Relaxed structures: RuNbO4

Biaxial strain was applied to RuNbO4 in the (001) plane. Positive strain is tensile. Indices refer to the conventional cell of the ordered crystal (Cmmm). On the tetragonal axes of the simpler crystal in which Ru and Nb aren't told apart, (001) is of the type {001}. The atoms and the rest of the lattice relaxed, so that the only stress is the imposed one.

RuNbO4 (Cmmm), -1% biaxial strain in the (001) plane, relaxed in PBEsol (Quantum ESPRESSO):
{"group": "Cmmm", "cell": {"a": 6.432, "b": 6.533, "c": 3.119}, "sites": [["Nb", "2c", 0, 0.5, 0.5], ["O", "4h", 0.1916, 0, 0.5], ["O", "4i", 0, 0.3054, 0], ["Ru", "2a", 0, 0, 0]]}

RuNbO4 (Cmmm), +1% biaxial strain in the (001) plane, spin-polarized, relaxed in PBEsol (Quantum ESPRESSO):
{"group": "Cmmm", "cell": {"a": 6.562, "b": 6.665, "c": 3.046}, "sites": [["Nb", "2c", 0, 0.5, 0.5], ["O", "4h", 0.1968, 0, 0.5], ["O", "4i", 0, 0.3029, 0], ["Ru", "2a", 0, 0, 0]]}

RuNbO4 (Cmmm), +2% biaxial strain in the (001) plane, spin-polarized, relaxed in PBEsol (Quantum ESPRESSO):
{"group": "Cmmm", "cell": {"a": 6.627, "b": 6.731, "c": 3.001}, "sites": [["Nb", "2c", 0, 0.5, 0.5], ["O", "4h", 0.1997, 0, 0.5], ["O", "4i", 0, 0.3013, 0], ["Ru", "2a", 0, 0, 0]]}

RuNbO4 (Cmmm), +2% biaxial strain in the (001) plane, other dimensions held, spin-polarized, relaxed in PBEsol (Quantum ESPRESSO):
{"group": "Cmmm", "cell": {"a": 6.627, "b": 6.731, "c": 3.092}, "sites": [["Nb", "2c", 0, 0.5, 0.5], ["O", "4h", 0.1957, 0, 0.5], ["O", "4i", 0, 0.305, 0], ["Ru", "2a", 0, 0, 0]]}
